Relaxed structures: GeSi2

In GeSi2, one Ge atom in 12 (site 1 of 4) was replaced by P, Sb or Bi. All runs used one cell of 36 atoms, in which the atoms and the lattice relaxed.

P substituting for Ge (site 1 of 4) in GeSi2 (P3m1), 1 in 12, relaxed in LDA (VASP):
{"group": "P31m", "cell": {"a": 6.69, "c": 18.873}, "sites": [["Ge", "1a", 0, 0, 0.2502], ["Ge", "2b", "1/3", "2/3", 0.251], ["Ge", "2b", "1/3", "2/3", 0.8732], ["Ge", "3c", 0, 0.3313, 0.5841], ["Ge", "3c", 0, 0.3354, 0.082], ["P", "1a", 0, 0, 0.8746], ["Si", "1a", 0, 0, 0.3771], ["Si", "1a", 0, 0, 0.7514], ["Si", "2b", "1/3", "2/3", 0.3773], ["Si", "2b", "1/3", "2/3", 0.748], ["Si", "3c", 0, 0.333, 0.7105], ["Si", "3c", 0, 0.3344, 0.2082], ["Si", "3c", 0, 0.6656, 0.5414], ["Si", "3c", 0, 0.6664, 0.4175], ["Si", "3c", 0, 0.6702, 0.0394], ["Si", "3c", 0, 0.6735, 0.9161]]}

Sb substituting for Ge (site 1 of 4) in GeSi2 (P3m1), 1 in 12, relaxed in LDA (VASP):
{"group": "P31m", "cell": {"a": 6.723, "c": 19.057}, "sites": [["Ge", "1a", 0, 0, 0.2523], ["Ge", "2b", "1/3", "2/3", 0.2519], ["Ge", "2b", "1/3", "2/3", 0.8724], ["Ge", "3c", 0, 0.3328, 0.0852], ["Ge", "3c", 0, 0.3344, 0.5811], ["Sb", "1a", 0, 0, 0.8737], ["Si", "1a", 0, 0, 0.3774], ["Si", "1a", 0, 0, 0.7384], ["Si", "2b", "1/3", "2/3", 0.3773], ["Si", "2b", "1/3", "2/3", 0.7468], ["Si", "3c", 0, 0.3328, 0.2103], ["Si", "3c", 0, 0.3374, 0.7064], ["Si", "3c", 0, 0.6442, 0.9215], ["Si", "3c", 0, 0.6656, 0.0433], ["Si", "3c", 0, 0.6668, 0.4167], ["Si", "3c", 0, 0.6673, 0.5394]]}

Bi substituting for Ge (site 1 of 4) in GeSi2 (P3m1), 1 in 12, relaxed in LDA (VASP):
{"group": "P31m", "cell": {"a": 6.735, "c": 19.092}, "sites": [["Bi", "1a", 0, 0, 0.8735], ["Ge", "1a", 0, 0, 0.2528], ["Ge", "2b", "1/3", "2/3", 0.2521], ["Ge", "2b", "1/3", "2/3", 0.8725], ["Ge", "3c", 0, 0.3321, 0.0859], ["Ge", "3c", 0, 0.3353, 0.5803], ["Si", "1a", 0, 0, 0.3774], ["Si", "1a", 0, 0, 0.7346], ["Si", "2b", "1/3", "2/3", 0.3773], ["Si", "2b", "1/3", "2/3", 0.7467], ["Si", "3c", 0, 0.3323, 0.2109], ["Si", "3c", 0, 0.3384, 0.7054], ["Si", "3c", 0, 0.636, 0.9228], ["Si", "3c", 0, 0.6644, 0.0442], ["Si", "3c", 0, 0.6669, 0.4164], ["Si", "3c", 0, 0.6679, 0.5389]]}
